Relaxed structures: Zr2As3Se

One point defect at a time was put into Zr2As3Se: As vacancy (8-fold site); As-on-Se antisite. The perfect cell has 24 atoms. Its lattice was held, and the atoms relaxed.

Zr2As3Se (P4mm), relaxed in PBE (VASP):
{"group": "P4mm", "cell": {"a": 3.814, "c": 8.131}, "sites": [["As", "1b", 0.5, 0.5, 0.6214], ["As", "2c", 0, 0.5, 0.0005], ["Se", "1a", 0, 0, 0.3795], ["Zr", "1a", 0, 0, 0.734], ["Zr", "1b", 0.5, 0.5, 0.2642]]}

A neutral As vacancy (8-fold site) in Zr2As3Se (P4mm), 24-atom cell, relaxed in PBE (VASP):
{"group": "Imm2", "cell": {"a": 7.628, "b": 7.628, "c": 16.262}, "sites": [["As", "2a", 0, 0, 0.0011], ["As", "2a", 0, 0, 0.4983], ["As", "2b", 0, 0.5, 0.9997], ["As", "4c", 0.2475, 0.5, 0.6866], ["As", "4c", 0.2497, 0.5, 0.1898], ["As", "8e", 0.2387, 0.2618, 0.4998], ["Se", "4d", 0, 0.2498, 0.8095], ["Se", "4d", 0, 0.2525, 0.3128], ["Zr", "4c", 0.2451, 0, 0.8677], ["Zr", "4c", 0.2486, 0.5, 0.8685], ["Zr", "4d", 0, 0.2449, 0.6331], ["Zr", "4d", 0, 0.2502, 0.1328]]}

A neutral As-on-Se antisite in Zr2As3Se (P4mm), 24-atom cell, relaxed in PBE (VASP):
{"group": "I4mm", "cell": {"a": 7.628, "c": 16.262}, "sites": [["As", "2a", 0, 0, 0.3082], ["As", "8c", 0.2489, 0.2489, 0.1897], ["As", "8d", 0, 0.2503, 0.5002], ["As", "8d", 0, 0.2512, 0.9997], ["Se", "2a", 0, 0, 0.8103], ["Se", "4b", 0, 0.5, 0.3102], ["Zr", "2a", 0, 0, 0.1328], ["Zr", "2a", 0, 0, 0.6338], ["Zr", "4b", 0, 0.5, 0.1339], ["Zr", "8c", 0.2471, 0.2471, 0.3672]]}
